Computed properties of BaCaGa6SiGe (Amm2)

BaCaGa6SiGe was built from BaGa3Si (I4mm) by making a 1 + 1 superlattice of Si and Ge (110) planes (on the ordered crystal's own axes), then replacing 50% of the Ba by Ca in an ordered pattern.

r2SCAN: meta-GGA DFT (VASP), gave the structure
PBEsol: plane-wave DFT (GPAW), relaxed for itself
PET-OMat-S: machine-learned potential, relaxed for itself
AM05: plane-wave DFT (VASP), at the r2SCAN geometry

Computing times, on virtual CPUs of a shared AMD EPYC server
Method | k-points | One run
r2SCAN (VASP) | 5×5×5 | not given
r2SCAN (GPAW) | 5×5×5 | 4.2 min on 2 CPUs
PBEsol (GPAW) | 5×5×5 | 1.7 min on 2 CPUs
AM05 (VASP) | 5×5×5 | not given
MS0 (VASP) | 5×5×5 | not given
PET-OMat-S | n/a | under 1 s on 1 CPU
One run is the wall time to compute the 10-atom cell from scratch, at fixed geometry with those k-points, plus any analysis of its bands, orbitals and charges, which differs between methods.

The density of states is a broadened average over interpolated bands, and can be 20% or more from the value at the Fermi level itself.

Formation energy (eV/atom): r2SCAN gives −0.374, PBEsol gives −0.363, PET-OMat-S gives −0.319
Volume per atom (Å³): r2SCAN gives 21.26, PBEsol gives 21.15, PET-OMat-S gives 22.04
Bulk modulus (GPa): PET-OMat-S gives 50
Density of states within 0.4 eV of E_F (states/eV per atom): r2SCAN gives 0.23, PBEsol gives 0.27, AM05 gives 0.28

It has no band gap in r2SCAN, and the states at the Fermi level are mainly Ga p and Ga s.

At 0 K, PET-OMat-S finds no imaginary vibration in a supercell of 80 atoms. Its r2SCAN energy of mixing from Ba2Ga6SiGe and Ca2Ga6SiGe in the Amm2 structure is +10 meV/atom.

Orthorhombic, Amm2 (No. 38), with a = 6.479 Å, b = 6.496 Å, c = 10.102 Å
Ge 2a (0, 0, 0.6224)
Si 2b (1/2, 0, 0.1223)
Ga 2a (0, 0, 0.3740), 2b (1/2, 0, 0.8752), 8f (0.248, 0.245, 0.2482)
Ca 2a (0, 0, 0.9973)
Ba 2b (1/2, 0, 0.5036)